Relaxed structures: YZr2Zn

Films of YZr2Zn with (110) faces were cut to different thicknesses. Each has the bulk's composition, and bare surfaces. Indices refer to the conventional cell of the ordered crystal (P4mm). The in-plane lattice was held at the bulk's, and all atoms relaxed.

The (110) surface of YZr2Zn (P4mm), 4.6 Å film, relaxed in r2SCAN:
8
Lattice="8.3192 0 0 0 4.7121 0 0 0 15.3191" pbc="T T F"
Y 8.262 2.356 6.362
Zr 3.786 2.356 6.597
Zn 1.944 0 6.711
Zr 5.915 0 6.748
Zn 1.944 2.356 8.609
Zr 5.915 2.356 8.571
Zr 3.786 0 8.722
Y 8.262 0 8.957

The (110) surface of YZr2Zn (P4mm), 4.6 Å film, relaxed in PBEsol:
8
Lattice="8.1847 0 0 0 4.6378 0 0 0 15.3191" pbc="T T F"
Y 8.12 2.319 6.365
Zr 3.739 2.319 6.594
Zn 1.906 0 6.725
Zr 5.821 0 6.753
Zn 1.906 2.319 8.594
Zr 5.821 2.319 8.566
Zr 3.739 0 8.725
Y 8.12 0 8.954

The (110) surface of YZr2Zn (P4mm), 7.0 Å film, relaxed in r2SCAN:
12
Lattice="8.3192 0 0 0 4.7121 0 0 0 17.6381" pbc="T T F"
Y 0.048 2.356 6.28
Zn 2.058 0 6.42
Zr 3.663 2.356 6.761
Zr 5.833 0 6.926
Y 0.094 0 8.819
Zr 3.575 0 8.819
Zn 1.783 2.356 8.819
Zr 6.11 2.356 8.819
Zr 5.833 0 10.712
Zr 3.663 2.356 10.877
Zn 2.058 0 11.218
Y 0.048 2.356 11.358

The (110) surface of YZr2Zn (P4mm), 7.0 Å film, relaxed in PBEsol:
12
Lattice="8.1847 0 0 0 4.6378 0 0 0 17.6381" pbc="T T F"
Y 0.02 2.319 6.302
Zn 2.007 0 6.453
Zr 3.635 2.319 6.792
Zr 5.746 0 6.932
Y 0.088 0 8.819
Zr 3.533 0 8.819
Zn 1.745 2.319 8.819
Zr 6.02 2.319 8.819
Zr 5.746 0 10.706
Zr 3.635 2.319 10.846
Zn 2.007 0 11.186
Y 0.02 2.319 11.336

The (110) surface of YZr2Zn (P4mm), 9.3 Å film, relaxed in r2SCAN:
16
Lattice="8.3192 0 0 0 4.7121 0 0 0 19.9572" pbc="T T F"
Y 8.316 2.356 6.174
Zn 2.144 0 6.471
Zr 5.756 0 6.734
Zr 3.638 2.356 6.805
Y 0.043 0 8.606
Zn 1.818 2.356 8.833
Zr 6.011 2.356 8.751
Zr 3.769 0 8.93
Zr 3.769 2.356 11.027
Zn 1.818 0 11.124
Zr 6.011 0 11.206
Y 0.043 2.356 11.352
Zr 3.638 0 13.152
Zr 5.756 2.356 13.223
Zn 2.144 2.356 13.486
Y 8.316 0 13.783

The (110) surface of YZr2Zn (P4mm), 9.3 Å film, relaxed in PBEsol:
16
Lattice="8.1847 0 0 0 4.6378 0 0 0 19.9572" pbc="T T F"
Y 8.166 2.319 6.257
Zn 2.076 0 6.522
Zr 5.684 0 6.814
Zr 3.648 2.319 6.79
Y 0.019 0 8.686
Zn 1.818 2.319 8.808
Zr 5.907 2.319 8.819
Zr 3.67 0 8.934
Zr 3.67 2.319 11.023
Zn 1.818 0 11.149
Zr 5.907 0 11.138
Y 0.019 2.319 11.271
Zr 5.684 2.319 13.143
Zr 3.648 0 13.168
Zn 2.076 2.319 13.435
Y 8.166 0 13.7
